Relaxed structures: ZrSi5N8

One point defect at a time was put into ZrSi5N8: N vacancy (next to 3 Si); Si vacancy (site 1 of 2). The perfect cell has 28 atoms. Its lattice was held, and the atoms relaxed.

ZrSi5N8 (I-4), relaxed in r2SCAN (VASP):
{"group": "I-4", "cell": {"a": 6.678, "c": 6.596}, "sites": [["N", "8g", 0.0374, 0.7763, 0.1481], ["N", "8g", 0.0424, 0.7441, 0.5793], ["Si", "2a", 0, 0, 0], ["Si", "8g", 0.1121, 0.247, 0.3719], ["Zr", "2d", 0, 0.5, 0.75]]}

A neutral N vacancy (next to 3 Si) in ZrSi5N8 (I-4), 28-atom cell, spin-polarized, relaxed in r2SCAN (VASP):
27
Lattice="0 0 6.5957 -6.678 0 0 0 -6.678 0" pbc="T T T"
Si -0.033 -0.114 0.106
N -4.964 -3.616 0.545
N -1.677 -3.033 0.508
Si -3.906 -4.923 0.849
Si -2.641 -1.665 0.859
N -1.566 -0.248 1.014
Zr 0.001 -3.369 1.58
N -3.628 -1.824 2.327
Si -5.16 -0.768 2.327
N -3.005 -4.769 2.369
Si -1.636 -5.928 2.479
N -0.252 -4.976 2.746
N -6.428 -1.819 2.808
Si -3.343 -3.302 3.322
N -5.014 -6.41 3.704
N -1.678 -0.27 3.85
Si -5.92 -5.038 4.145
Si -0.762 -1.669 4.157
N -4.814 -3.605 4.302
N -1.86 -3.065 4.303
Zr -3.381 -6.656 4.858
N -6.445 -1.538 5.63
N -0.195 -5.207 5.67
Si -1.651 -4.08 5.741
Si -4.983 -2.592 5.759
N -2.993 -5.058 6.01
N -3.7 -1.52 6.106

A neutral N vacancy (next to 3 Si) in ZrSi5N8 (I-4), 28-atom cell, spin-polarized, relaxed in PBEsol (Quantum ESPRESSO):
27
Lattice="0 0 6.5901 -6.6869 0 0 0 -6.6869 0" pbc="T T T"
Si -0.033 -0.105 0.1
N -1.71 -3.054 0.52
N -4.945 -3.624 0.56
Si -3.92 -4.97 0.865
Si -2.647 -1.657 0.863
N -1.564 -0.243 1.011
Zr -6.685 -3.364 1.547
N -3.627 -1.804 2.342
Si -5.162 -0.745 2.301
N -3.016 -4.792 2.388
Si -1.624 -5.93 2.475
N -0.24 -4.959 2.725
N -6.43 -1.825 2.781
Si -3.351 -3.303 3.319
N -5.046 -6.425 3.714
N -1.646 -0.259 3.857
Si -5.93 -5.03 4.146
Si -0.75 -1.681 4.15
N -4.822 -3.603 4.301
N -1.867 -3.07 4.301
Zr -3.382 -6.679 4.812
N -6.459 -1.557 5.643
N -0.196 -5.201 5.677
Si -1.671 -4.098 5.738
Si -4.984 -2.595 5.761
N -3.013 -5.105 5.997
N -3.712 -1.496 6.101

A neutral Si vacancy (site 1 of 2) in ZrSi5N8 (I-4), 28-atom cell, relaxed in r2SCAN (VASP):
27
Lattice="0 0 6.5957 -6.678 0 0 0 -6.678 0" pbc="T T T"
Si -0.04 -0.084 0.051
N -4.538 -3.855 0.176
N -1.578 -3.077 0.611
Si -2.615 -1.655 0.795
N -1.607 -0.187 0.933
N -5.385 -6.662 1.005
Zr -6.371 -3.476 1.469
N -3.681 -2.002 2.191
Si -5.109 -0.803 2.42
Si -1.667 -5.921 2.494
N -0.249 -4.918 2.727
N -6.423 -1.908 2.746
N -3.017 -4.989 2.803
Si -3.287 -3.418 3.277
N -5.032 -6.507 3.91
N -1.71 -0.314 3.857
Si -5.942 -5.045 4.115
Si -0.773 -1.7 4.096
N -4.797 -3.617 4.249
N -1.875 -3.021 4.314
Zr -3.304 -6.241 4.954
Si -4.883 -2.385 5.517
N -6.449 -1.575 5.581
N -0.272 -5.124 5.661
Si -1.634 -3.93 5.742
N -3.545 -1.447 5.938
N -3.618 -4.64 6.564

A neutral Si vacancy (site 1 of 2) in ZrSi5N8 (I-4), 28-atom cell, relaxed in PBEsol (Quantum ESPRESSO):
27
Lattice="0 0 6.5901 -6.6869 0 0 0 -6.6869 0" pbc="T T T"
Si -0.039 -0.077 0.046
N -4.532 -3.863 0.188
N -1.579 -3.089 0.623
Si -2.613 -1.656 0.792
N -1.608 -0.183 0.931
N -5.374 -6.658 0.993
Zr -6.371 -3.484 1.446
N -3.688 -2.006 2.187
Si -5.115 -0.807 2.414
Si -1.667 -5.929 2.493
N -0.248 -4.916 2.712
N -6.434 -1.919 2.726
N -3.037 -5.016 2.823
Si -3.296 -3.425 3.275
N -5.051 -6.527 3.917
N -1.713 -0.307 3.869
Si -5.954 -5.048 4.114
Si -0.772 -1.704 4.091
N -4.808 -3.623 4.249
N -1.88 -3.026 4.306
Zr -3.322 -6.235 4.948
Si -4.889 -2.385 5.521
N -6.464 -1.581 5.585
N -0.269 -5.126 5.664
Si -1.652 -3.945 5.739
N -3.539 -1.439 5.922
N -3.61 -4.647 6.544
